Relaxed structures: In2Ga3N5

One point defect at a time was put into In2Ga3N5: Ga vacancy (site 2 of 2); Ga-on-In antisite. The perfect cell has 30 atoms. Its lattice was held, and the atoms relaxed.

In2Ga3N5 (Imm2), relaxed in HSE06:
{"group": "Imm2", "cell": {"a": 3.302, "b": 16.554, "c": 4.712}, "sites": [["Ga", "2b", 0, 0.5, 0.997], ["Ga", "4d", 0, 0.2986, 0.0032], ["In", "4d", 0, 0.1034, 0.0003], ["N", "2a", 0, 0, 0.271], ["N", "4d", 0, 0.2084, 0.2718], ["N", "4d", 0, 0.3999, 0.2156]]}

In2Ga3N5 (Imm2), relaxed in PBEsol:
{"group": "Imm2", "cell": {"a": 3.301, "b": 16.556, "c": 4.715}, "sites": [["Ga", "2a", 0, 0, 0.0028], ["Ga", "4d", 0, 0.2014, 0.9971], ["In", "4d", 0, 0.3965, 0.9994], ["N", "2b", 0, 0.5, 0.7281], ["N", "4d", 0, 0.1001, 0.7855], ["N", "4d", 0, 0.2914, 0.7276]]}

A neutral Ga vacancy (site 2 of 2) in In2Ga3N5 (Imm2), 30-atom cell, spin-polarized, relaxed in HSE06:
29
Lattice="-3.3019 0 -4.7117 -6.6037 0 4.7117 1.6509 8.2771 2.3558" pbc="T T T"
Ga -5.026 0 -2.382
Ga -1.625 3.429 -2.306
N -6.61 0 -1.269
N -3.288 3.474 -1.268
N -3.594 0 -1.1
N -3.291 6.621 -1.016
In -6.562 1.698 -0.002
In -3.285 1.763 0.016
Ga -6.585 4.941 -0.002
Ga -3.287 4.958 0
Ga 0.026 4.848 0.05
N -8.233 4.85 1.088
N -4.928 4.827 1.081
N -1.637 4.803 1.088
N -8.265 1.974 1.185
N -4.931 1.669 1.349
N -1.64 1.656 1.339
In -8.295 6.644 2.293
Ga -4.969 0 2.379
Ga -4.934 3.336 2.354
Ga -1.636 3.319 2.355
In -1.634 6.514 2.372
In -4.911 6.579 2.354
N -6.537 0 3.415
N -6.582 3.428 3.443
N -3.277 3.45 3.436
N -6.615 6.303 3.541
N -3.28 6.609 3.705
In -6.644 1.633 4.649

A neutral Ga vacancy (site 2 of 2) in In2Ga3N5 (Imm2), 30-atom cell, spin-polarized, relaxed in PBEsol:
29
Lattice="-3.3008 0 -4.715 -6.6016 0 4.715 1.6504 8.278 2.3575" pbc="T T T"
Ga -4.983 0 -2.379
In -1.675 6.593 -2.357
Ga -1.649 3.394 -2.323
N -6.599 0 -1.279
N -3.312 3.479 -1.284
N -3.516 0 -1.18
N -3.32 6.617 -1.023
In -6.586 1.693 0.005
In -3.291 1.728 -0.035
In -0.025 1.685 0
Ga -6.595 4.944 -0.007
Ga 0.001 4.884 0.035
Ga -3.31 4.953 -0.009
N -8.246 4.844 1.079
N -4.947 4.825 1.08
N -1.661 4.799 1.073
N -8.251 1.894 1.244
N -4.933 1.669 1.342
N -1.67 1.661 1.335
Ga -4.917 0 2.336
Ga -1.66 3.325 2.348
In -1.641 6.55 2.322
Ga -4.944 3.334 2.351
In -4.935 6.585 2.363
N -6.595 3.434 3.437
N -3.296 3.453 3.438
N -6.39 0 3.528
N -6.601 6.384 3.602
N -3.282 6.609 3.699

A neutral Ga vacancy (site 2 of 2) in In2Ga3N5 (Imm2), 30-atom cell, spin-polarized, relaxed in r2SCAN:
29
Lattice="-3.3033 0 -4.722 -6.6065 0 4.722 1.6516 8.2851 2.361" pbc="T T T"
Ga -5.016 0 -2.387
In -1.688 6.636 -2.405
Ga -1.631 3.42 -2.314
N -6.613 0 -1.279
N -3.297 3.485 -1.279
N -3.578 0 -1.128
N -3.302 6.626 -1.015
In -0.036 1.649 -0.044
In -6.573 1.698 0.002
In -3.287 1.756 -0.002
Ga -6.589 4.946 -0.004
Ga 0.021 4.865 0.047
Ga -3.295 4.961 -0.003
N -8.238 4.847 1.087
N -4.936 4.827 1.081
N -1.645 4.8 1.082
N -8.266 1.947 1.214
N -1.65 1.66 1.346
N -4.933 1.67 1.354
Ga -4.958 0 2.367
Ga -4.937 3.339 2.357
Ga -1.643 3.324 2.358
In -1.635 6.529 2.359
In -4.921 6.587 2.363
N -6.506 0 3.442
N -6.586 3.438 3.448
N -3.284 3.458 3.442
N -6.615 6.338 3.575
N -3.281 6.615 3.715

A neutral Ga-on-In antisite in In2Ga3N5 (Imm2), 30-atom cell, relaxed in HSE06:
30
Lattice="-3.3019 0 -4.7117 -6.6037 0 4.7117 1.6509 8.2771 2.3558" pbc="T T T"
N -3.311 3.459 -1.26
N -3.304 6.617 -1.031
In -6.599 1.671 -0.001
In -3.296 1.699 -0.007
In -0.01 1.706 0.005
Ga -6.612 4.977 -0.013
Ga -3.316 4.967 0.009
Ga -3.316 8.248 0.036
N -8.257 4.833 1.074
N -1.637 4.833 1.059
N -4.967 8.149 1.149
N -1.634 8.261 1.057
N -4.963 4.964 1.16
N -8.256 1.661 1.337
N -1.663 1.641 1.364
N -4.939 1.669 1.357
Ga -8.259 3.338 2.343
Ga -1.648 3.336 2.342
In -1.674 6.562 2.349
Ga -4.951 3.374 2.351
In -8.231 6.567 2.356
Ga -4.956 6.581 2.366
N -6.608 3.443 3.433
N -3.288 3.446 3.456
N -6.493 6.618 3.598
N -3.411 6.623 3.598
Ga -6.582 4.958 4.669
Ga -6.581 8.261 4.695
Ga -3.31 8.251 4.724
N -4.955 8.275 5.788

A neutral Ga-on-In antisite in In2Ga3N5 (Imm2), 30-atom cell, relaxed in PBEsol:
30
Lattice="-3.3008 0 -4.715 -6.6016 0 4.715 1.6504 8.278 2.3575" pbc="T T T"
N -3.31 3.464 -1.263
N -3.303 6.618 -1.026
In -6.597 1.672 -0.003
In -3.295 1.699 -0.009
In -0.011 1.707 0.004
Ga -6.608 4.979 -0.011
Ga -3.316 4.966 0.012
Ga -3.317 8.249 0.037
N -8.255 4.829 1.072
N -1.636 4.829 1.057
N -4.966 8.146 1.149
N -1.633 8.261 1.053
N -4.962 4.965 1.161
N -8.254 1.661 1.343
N -1.663 1.641 1.371
N -4.937 1.669 1.363
Ga -8.257 3.339 2.346
Ga -1.647 3.337 2.345
Ga -4.949 3.374 2.353
In -8.23 6.566 2.357
Ga -4.954 6.58 2.368
In -1.673 6.561 2.35
N -6.606 3.447 3.433
N -3.287 3.451 3.456
N -6.488 6.619 3.603
N -3.412 6.624 3.603
Ga -6.58 4.959 4.672
Ga -6.579 8.261 4.696
Ga -3.307 8.252 4.726
N -4.953 8.275 5.788

A neutral Ga-on-In antisite in In2Ga3N5 (Imm2), 30-atom cell, relaxed in r2SCAN:
30
Lattice="-3.3033 0 -4.722 -6.6065 0 4.722 1.6516 8.2851 2.361" pbc="T T T"
N -3.313 3.469 -1.267
N -3.306 6.624 -1.025
In -6.601 1.674 -0.002
In -3.297 1.702 -0.008
In -0.011 1.709 0.005
Ga -6.614 4.983 -0.013
Ga -3.318 4.971 0.01
Ga -3.318 8.255 0.038
N -8.261 4.831 1.071
N -1.637 4.831 1.056
N -1.633 8.268 1.053
N -4.966 4.968 1.162
N -4.97 8.151 1.151
N -8.26 1.662 1.347
N -1.665 1.641 1.376
N -4.94 1.671 1.368
Ga -8.263 3.342 2.347
Ga -1.648 3.34 2.347
Ga -4.953 3.379 2.356
In -8.235 6.571 2.36
Ga -4.958 6.586 2.372
In -1.674 6.565 2.354
N -6.611 3.453 3.436
N -3.289 3.457 3.46
N -6.492 6.625 3.609
N -3.416 6.631 3.609
Ga -6.584 4.963 4.677
Ga -6.583 8.269 4.704
Ga -3.311 8.259 4.734
N -4.957 8.283 5.796
